Mg2Cd2ZnCuO6 (Cm)

Mg2Cd2ZnCuO6 was built from MgCdZnO3 (Cm; itself made from ZnO by substitution) by replacing 50% of the Zn by Cu in an ordered pattern.

VASP relaxed the cell in PBEsol, with PBE PAW potentials (O, Mg, Cu, Zn, Cd), a 520 eV cutoff, Gaussian smearing of 0.1 eV. A copy was also relaxed with the machine-learned potential MACE-MPA-0.

Computing times, on virtual CPUs of a shared server
Method | k-points | One run
PBEsol (VASP) | 9×6×4 | 3.9 min on 16 CPUs
MACE-MPA-0 | n/a | under 1 s on 1 CPU
One run is the wall time to compute the 12-atom cell from scratch, at fixed geometry with those k-points, plus any analysis of its bands, orbitals and charges, which differs between methods.

PBEsol often misses the gap of magnetic compounds like this one. The spins were started parallel, and another order may lie lower.

{"space_group": "Cm (No. 8)", "abc_angstrom": [17.047, 3.386, 5.442], "angles": [90, 93.21, 90], "sites": [["O", "2a", 0.5598, 0, 0.0994], ["O", "2a", 0.1232, 0, 0.6634], ["O", "2a", 0.2313, 0, 0.1329], ["O", "2a", 0.7596, 0, 0.6248], ["O", "2a", 0.8908, 0, 0.0795], ["O", "2a", 0.4422, 0, 0.6324], ["Mg", "2a", 0.1167, 0, 0.0191], ["Mg", "2a", 0.4447, 0, 0.9921], ["Cu", "2a", 0.22, 0, 0.4983], ["Zn", "2a", 0.7751, 0, 0.9933], ["Cd", "2a", 0.5596, 0, 0.5038], ["Cd", "2a", 0.8769, 0, 0.4793]]}

Formation energy (eV/atom): PBEsol gives −1.517, MACE-MPA-0 gives −1.617
Spin moment per atom (μB): PBEsol gives 0.08
Volume per atom (Å³): PBEsol gives 13.07, MACE-MPA-0 gives 13.60
Bulk modulus (GPa): MACE-MPA-0 gives 103

It has no band gap in PBEsol, and the states at the Fermi level are mainly Cu d and O p. Local-orbital PBE+D3(BJ) in the program CP2K has no result, as it failed a test of convergence.

At 0 K, MACE-MPA-0 finds no imaginary vibration in a supercell of 24 atoms. Its PBEsol energy of mixing from MgCdZnO3 and MgCdCuO3 in the P1 structure is +8 meV/atom.